Relaxed structures: HfGeO4

One point defect at a time was put into HfGeO4: O vacancy; Ge vacancy. The perfect cell has 48 atoms. Its lattice was held, and the atoms relaxed.

HfGeO4 (P4/nbm), relaxed in r2SCAN+D3(BJ):
{"group": "P4/nbm", "origin": 2, "cell": {"a": 5.093, "c": 4.68}, "sites": [["Ge", "2d", 0.25, 0.75, 0.5], ["Hf", "2a", 0.25, 0.25, 0], ["O", "8m", 0.066, 0.566, 0.7537]]}

A neutral O vacancy in HfGeO4 (P4/nbm), 48-atom cell, relaxed in r2SCAN:
47
Lattice="4.6886 -5.1062 -5.1062 4.6886 5.1062 -5.1062 4.6886 5.1062 5.1062" pbc="T T T"
O 10.505 1.615 -8.005
O 8.247 0.907 -7.314
Ge 7.036 0.016 -6.364
Hf 9.331 2.576 -6.397
O 8.207 -0.948 -5.429
O 5.833 0.935 -5.443
O 8.203 4.184 -5.444
O 12.904 4.246 -5.381
O 5.817 -1.622 -4.768
O 8.218 1.595 -4.761
O 5.852 3.48 -4.752
O 10.521 3.5 -4.779
Ge 11.729 2.572 -3.854
Ge 7.015 -2.539 -3.815
Hf 4.642 -0.014 -3.806
Ge 7.04 2.529 -3.811
Hf 4.731 5.05 -3.775
Hf 9.384 5.136 -3.825
O 3.528 -1.628 -2.904
O 5.833 1.604 -2.883
O 10.54 1.63 -2.903
O 3.548 3.471 -2.879
O 8.236 3.504 -2.911
O 10.536 6.731 -2.904
O 5.838 -0.948 -2.224
O 3.514 0.939 -2.199
O 5.864 4.16 -2.211
O 10.553 4.172 -2.222
O 8.207 6.059 -2.225
O 8.216 1.002 -2.137
Ge 2.311 0.026 -1.25
Ge 7.027 -0.02 -1.297
Hf 9.419 2.608 -1.332
Ge 7.036 5.124 -1.261
Hf 9.427 7.651 -1.312
Hf 4.695 2.558 -1.246
O 8.247 4.175 -0.369
O 5.842 0.927 -0.35
O 1.07 0.961 -0.315
O 5.833 6.046 -0.342
O 3.499 1.616 0.34
O 5.848 3.478 0.348
O 8.218 6.728 0.319
Ge 7.201 2.355 1.079
Hf 4.739 5.07 1.268
O 3.51 3.517 2.24
O 5.803 4.206 2.929

A neutral O vacancy in HfGeO4 (P4/nbm), 48-atom cell, relaxed in PBEsol:
47
Lattice="4.6924 -5.0936 -5.0936 4.6924 5.0936 -5.0936 4.6924 5.0936 5.0936" pbc="T T T"
O 10.508 1.601 -7.976
O 8.259 0.911 -7.307
Hf 9.335 2.571 -6.382
Ge 7.042 0.02 -6.345
O 8.215 -0.957 -5.405
O 5.829 0.939 -5.418
O 8.214 4.166 -5.421
O 12.918 4.225 -5.356
O 5.815 -1.609 -4.766
O 8.225 1.579 -4.76
O 10.524 3.502 -4.779
O 5.854 3.477 -4.749
Ge 7.019 -2.532 -3.806
Hf 4.642 -0.015 -3.796
Ge 7.047 2.52 -3.797
Ge 11.739 2.57 -3.847
Hf 4.739 5.034 -3.761
Hf 9.393 5.125 -3.816
O 3.531 -1.614 -2.887
O 5.832 1.588 -2.865
O 10.547 1.618 -2.89
O 3.559 3.468 -2.862
O 8.251 3.505 -2.899
O 10.542 6.707 -2.887
O 5.838 -0.958 -2.231
O 3.522 0.946 -2.201
O 5.872 4.136 -2.213
O 10.564 4.153 -2.231
O 8.215 6.055 -2.23
O 8.226 1.011 -2.142
Ge 7.035 -0.027 -1.3
Hf 9.431 2.606 -1.333
Ge 7.042 5.116 -1.254
Hf 9.436 7.633 -1.308
Ge 2.312 0.029 -1.244
Hf 4.701 2.551 -1.242
O 8.259 4.153 -0.362
O 5.852 0.934 -0.339
O 1.062 0.969 -0.304
O 5.829 6.043 -0.335
O 3.505 1.602 0.329
O 5.849 3.48 0.34
O 8.225 6.7 0.305
Ge 7.213 2.341 1.068
Hf 4.743 5.059 1.266
O 3.513 3.52 2.247
O 5.799 4.191 2.918

A neutral O vacancy in HfGeO4 (P4/nbm), 48-atom cell, relaxed in r2SCAN+D3(BJ):
47
Lattice="4.6801 -5.0933 -5.0933 4.6801 5.0933 -5.0933 4.6801 5.0933 5.0933" pbc="T T T"
O 10.487 1.609 -7.983
O 8.232 0.906 -7.296
Hf 9.313 2.569 -6.38
Ge 7.023 0.015 -6.347
O 8.193 -0.947 -5.413
O 5.823 0.934 -5.427
O 8.187 4.172 -5.429
O 12.881 4.232 -5.367
O 5.807 -1.616 -4.757
O 10.502 3.493 -4.769
O 8.203 1.59 -4.75
O 5.841 3.473 -4.742
Ge 7.002 -2.532 -3.805
Hf 4.633 -0.013 -3.797
Ge 7.027 2.522 -3.801
Ge 11.707 2.566 -3.844
Hf 4.72 5.039 -3.765
Hf 9.368 5.123 -3.815
O 3.519 -1.624 -2.897
O 5.822 1.598 -2.874
O 10.521 1.625 -2.894
O 3.54 3.464 -2.869
O 8.22 3.497 -2.903
O 10.521 6.713 -2.897
O 5.827 -0.948 -2.221
O 3.507 0.938 -2.194
O 5.854 4.148 -2.206
O 10.534 4.16 -2.218
O 8.193 6.047 -2.221
O 8.201 1 -2.135
Ge 7.015 -0.022 -1.295
Hf 9.4 2.602 -1.327
Ge 7.023 5.113 -1.258
Hf 9.411 7.633 -1.308
Ge 2.306 0.028 -1.245
Hf 4.688 2.551 -1.243
O 8.232 4.163 -0.368
O 5.834 0.925 -0.348
O 1.065 0.96 -0.313
O 5.823 6.033 -0.34
O 3.491 1.61 0.337
O 5.841 3.469 0.347
O 8.203 6.71 0.316
Ge 7.191 2.346 1.073
Hf 4.731 5.058 1.266
O 3.503 3.51 2.236
O 5.793 4.195 2.921

A neutral Ge vacancy in HfGeO4 (P4/nbm), 48-atom cell, spin-polarized, relaxed in r2SCAN:
{"group": "I-42m", "cell": {"a": 10.212, "c": 9.377}, "sites": [["Ge", "2a", 0, 0, 0], ["Ge", "4c", 0, 0.5, 0], ["Ge", "8i", 0.2465, 0.2465, 0.0008], ["Hf", "16j", 0.0044, 0.2492, 0.7461], ["O", "8i", 0.0789, 0.0789, 0.3515], ["O", "8i", 0.0954, 0.0954, 0.8776], ["O", "8i", 0.1547, 0.1547, 0.1269], ["O", "8i", 0.1606, 0.1606, 0.6231], ["O", "16j", 0.0894, 0.4054, 0.1262], ["O", "16j", 0.1549, 0.3361, 0.3725]]}

A neutral Ge vacancy in HfGeO4 (P4/nbm), 48-atom cell, spin-polarized, relaxed in PBEsol:
{"group": "I-42m", "cell": {"a": 10.187, "c": 9.385}, "sites": [["Ge", "2a", 0, 0, 0], ["Ge", "4c", 0, 0.5, 0], ["Ge", "8i", 0.2476, 0.2476, 0.0003], ["Hf", "16j", 0.0032, 0.2487, 0.7461], ["O", "8i", 0.0826, 0.0826, 0.3513], ["O", "8i", 0.0958, 0.0958, 0.8764], ["O", "8i", 0.1536, 0.1536, 0.1244], ["O", "8i", 0.1595, 0.1595, 0.6243], ["O", "16j", 0.0908, 0.4047, 0.1264], ["O", "16j", 0.1546, 0.3377, 0.3718]]}

A neutral Ge vacancy in HfGeO4 (P4/nbm), 48-atom cell, spin-polarized, relaxed in r2SCAN+D3(BJ) (doubtful):
{"group": "I-42m", "cell": {"a": 10.187, "c": 9.36}, "sites": [["Ge", "2a", 0, 0, 0], ["Ge", "4c", 0, 0.5, 0], ["Ge", "8i", 0.2415, 0.2415, 0.0033], ["Hf", "16j", 0.0084, 0.248, 0.7455], ["O", "8i", 0.0509, 0.0509, 0.3421], ["O", "8i", 0.1002, 0.1002, 0.8856], ["O", "8i", 0.1536, 0.1536, 0.1368], ["O", "8i", 0.1639, 0.1639, 0.6241], ["O", "16j", 0.0874, 0.403, 0.1263], ["O", "16j", 0.1521, 0.3318, 0.3735]]}
